Crystal record: Ca2ZnIn2 (C2/m)

Ca2ZnIn2 was built from Ca2ZnSn2 (C2/m) by replacing Sn by In.

Method
Structure relaxed by r2SCAN in a DFT program. Relaxed separately: the hybrid HSE06, PBEsol and the machine-learned potential SevenNet-l3i5.

Computing times, on virtual CPUs of a shared AMD EPYC server
Method | k-points | One run
r2SCAN | 8×8×3 | 1.8 min on 1 CPU
PBEsol | 8×8×3 | 65 s on 1 CPU
r2SCAN+SOC | 8×8×3 | 2.9 min on 4 CPUs
HSE06 | 8×8×3 | 2.3 min on 8 CPUs
SevenNet-l3i5 | n/a | under 1 s on 1 CPU
One run is the wall time to compute the 10-atom cell from scratch, at fixed geometry with those k-points, plus any analysis of its bands, orbitals and charges, which differs between methods.

HSE06 tends to make a metal's bands too wide and its moments too large, so a GGA is often nearer to measurement. The density of states is a broadened average over interpolated bands, and can be 20% or more from the value at the Fermi level itself.

Structure
The crystal is monoclinic (C2/m). Its primitive cell in JSON:
{"lattice_angstrom": [[5.6936, -2.3202, 0.0363], [5.6936, 2.3202, 0.0363], [-5.1714, 0.0, 10.0609]], "species": ["Ca", "Ca", "Ca", "Ca", "Zn", "Zn", "In", "In", "In", "In"], "fractional": [[0.0153, 0.0153, 0.3381], [0.9847, 0.9847, 0.6619], [0.1864, 0.1864, 0.1057], [0.8136, 0.8136, 0.8943], [0.279, 0.279, 0.6582], [0.721, 0.721, 0.3418], [0.3514, 0.3514, 0.433], [0.6486, 0.6486, 0.567], [0.4799, 0.4799, 0.1212], [0.5201, 0.5201, 0.8788]]}

Stability
At 0 K, PBEsol finds no imaginary vibration at the zone centre.

Properties
Property | r2SCAN | HSE06 | PBEsol | SevenNet-l3i5
Formation energy (eV/atom) | −0.481 | −0.413 | −0.408 | −0.421
Volume per atom (Å³) | 26.67 | 27.29 | 25.86 | 27.26
Bulk modulus (GPa) | n/a | n/a | n/a | 40
Density of states at E_F (states/eV per atom) | 0.52 | 0.44 | 0.56 | n/a
Highest phonon at Γ (cm⁻¹) | n/a | n/a | 185 | 161

It has no band gap in r2SCAN, and the states at the Fermi level are mainly In p. It has none in HSE06 either.